InAuO (P-42m)

InAuO was built from InCuO (P-42m; itself made from Cu2O by substitution) by replacing Cu by Ag, then replacing Ag by Au.

How was it computed?
The geometry is from PBEsol (our DFT code, 420 eV cutoff) under symmetry constraints. Values from the machine-learned potential SevenNet-l3i5 and r2SCAN (our DFT code) follow a separate relaxation.

Computing times, on virtual CPUs of a shared Intel Xeon (Granite Rapids) server
Method | k-points | One run
PBEsol (our DFT code) | 6×6×4 | 2.2 min on 1 CPU
r2SCAN (our DFT code) | 6×6×4 | 83 s on 1 CPU
HSE06 (VASP) | 3×3×2 | not given
SevenNet-l3i5 | n/a | under 1 s on 1 CPU
One run is the wall time to compute the 12-atom cell from scratch, at fixed geometry with those k-points, plus any analysis of its bands, orbitals and charges, which differs between methods.

A machine-learned potential finds that this structure, once disturbed, distorts and gains at least 118 meV per atom. The density of states is a broadened average over interpolated bands, and can be 20% or more from the value at the Fermi level itself.

Where are the atoms?
The crystal is tetragonal (P-42m). Its primitive cell in extended XYZ format, in Å:
12
Lattice="4.977 0 0 0 4.977 0 0 0 9.5222" pbc="T T T"
O 2.489 2.489 0
O 0 0 7.505
O 2.489 2.489 4.761
O 0 0 2.017
Au 1.232 1.232 8.502
Au 3.745 1.232 1.02
Au 3.745 3.745 8.502
Au 1.232 3.745 1.02
In 1.146 1.146 3.664
In 3.831 1.146 5.858
In 3.831 3.831 3.664
In 1.146 3.831 5.858

What does the calculation predict?
Method | Formation energy (eV/atom) | Volume per atom (Å³) | Density of states within 0.4 eV of E_F (states/eV per atom) | Highest phonon at Γ (cm⁻¹)
PBEsol | −0.150 | 19.66 | 0.22 | 576
SevenNet-l3i5 | −0.255 | 19.69 | n/a | 524
r2SCAN | −0.231 | 19.99 | 0.18 | 559

It has no band gap in PBEsol, and the states at the Fermi level are mainly In p, In s and O p.

What is known of its stability?
At 0 K, PBEsol finds it unstable, with imaginary vibration at the zone centre (down to 62i cm⁻¹).